PdNi2Si3 (P4mm)

The starting structure is that of NiSi (Pmmn), with 1/3 of the Ni replaced by Pd in one ordered arrangement.

How was it computed?
VASP relaxed the cell in LDA, with PBE PAW potentials (Si, Ni, Pd), a 450 eV cutoff, Gaussian smearing of 0.1 eV. A copy was also relaxed with the machine-learned potential MACE-MPA-0.

Computing times, on virtual CPUs of a shared server
Method | k-points | One run
LDA (VASP) | 10×10×2 | 94 s on 2 CPUs
MACE-MPA-0 | n/a | under 1 s on 1 CPU
One run is the wall time to compute the 12-atom cell from scratch, at fixed geometry with those k-points, plus any analysis of its bands, orbitals and charges, which differs between methods.

The density of states is a broadened average over interpolated bands, and can be 20% or more from the value at the Fermi level itself. The properties listed below are for a state with no moment on Ni. The k-mesh alone can make changes of about 3% in the density of states, so its trend here is hardly resolved.

Where are the atoms?
The crystal is tetragonal (P4mm). Its primitive cell in extended XYZ format, in Å:
12
Lattice="3.176 0 0 0 0 -3.176 0 14.3428 0" pbc="T T T"
Si 0 0.728 0
Si 1.588 4.128 -1.588
Si 0 5.568 0
Si 1.588 8.671 -1.588
Si 0 10.177 0
Si 1.588 13.568 -1.588
Ni 0 3.279 0
Ni 0 7.868 0
Ni 1.588 6.416 -1.588
Ni 0 12.772 0
Pd 1.588 1.715 -1.588
Pd 1.588 11.167 -1.588

What does the calculation predict?
Method | Formation energy (eV/atom) | Volume per atom (Å³) | Bulk modulus (GPa) | Density of states within 0.4 eV of E_F (states/eV per atom)
LDA | −0.527 | 12.06 | n/a | 0.28
MACE-MPA-0 | −0.428 | 12.42 | 155 | n/a

It has no band gap in LDA.

What is known of its stability?
At 0 K, MACE-MPA-0 finds a vibration that is very soft or unstable.